Relaxed structures: ZrTiH4

In ZrTiH4, one Zr atom in 4 was replaced by Hf, W or Bi. All runs used one cell of 24 atoms, in which the atoms and the lattice relaxed.

ZrTiH4 (C2/m), relaxed in PBEsol (VASP):
{"group": "C2/m", "cell": {"a": 5.418, "b": 3.356, "c": 5.432, "beta": 103.67}, "sites": [["H", "4i", 0.1185, 0.5, 0.8567], ["H", "4i", 0.1303, 0, 0.3905], ["Ti", "2d", 0, 0.5, 0.5], ["Zr", "2a", 0, 0, 0]]}

Hf substituting for Zr in ZrTiH4 (C2/m), 1 in 4, relaxed in PBEsol (VASP):
{"group": "C2/m", "cell": {"a": 10.81, "b": 6.696, "c": 6.686, "beta": 128.08}, "sites": [["H", "4i", 0.1179, 0, 0.3763], ["H", "4i", 0.1191, 0.5, 0.3809], ["H", "4i", 0.1291, 0, 0.8714], ["H", "4i", 0.1304, 0.5, 0.8696], ["H", "8j", 0.12, 0.2498, 0.631], ["H", "8j", 0.1294, 0.247, 0.1179], ["Hf", "2a", 0, 0, 0], ["Ti", "2c", 0, 0, 0.5], ["Ti", "2d", 0, 0.5, 0.5], ["Ti", "4e", 0.25, 0.25, 0], ["Zr", "2b", 0, 0.5, 0], ["Zr", "4f", 0.25, 0.25, 0.5]]}

W substituting for Zr in ZrTiH4 (C2/m), 1 in 4, relaxed in PBEsol (VASP):
{"group": "C2/m", "cell": {"a": 11.067, "b": 6.415, "c": 6.395, "beta": 125.05}, "sites": [["H", "4i", 0.1117, 0, 0.358], ["H", "4i", 0.119, 0.5, 0.3811], ["H", "4i", 0.123, 0, 0.877], ["H", "4i", 0.1312, 0.5, 0.8699], ["H", "8j", 0.1193, 0.2494, 0.6312], ["H", "8j", 0.1231, 0.2348, 0.1117], ["Ti", "2c", 0, 0, 0.5], ["Ti", "2d", 0, 0.5, 0.5], ["Ti", "4e", 0.25, 0.25, 0], ["W", "2a", 0, 0, 0], ["Zr", "2b", 0, 0.5, 0], ["Zr", "4f", 0.25, 0.25, 0.5]]}

Bi substituting for Zr in ZrTiH4 (C2/m), 1 in 4, relaxed in PBEsol (VASP):
{"group": "R-3m", "cell": {"a": 6.392, "c": 17.118}, "sites": [["Bi", "3a", 0, 0, 0], ["H", "6c", 0, 0, 0.1449], ["H", "6c", 0, 0, 0.3863], ["H", "18h", 0.0066, 0.5033, 0.1292], ["H", "18h", 0.0956, 0.5478, 0.3971], ["Ti", "3b", 0, 0, 0.5], ["Ti", "9d", 0, 0.5, 0.5], ["Zr", "9e", 0, 0.5, 0]]}
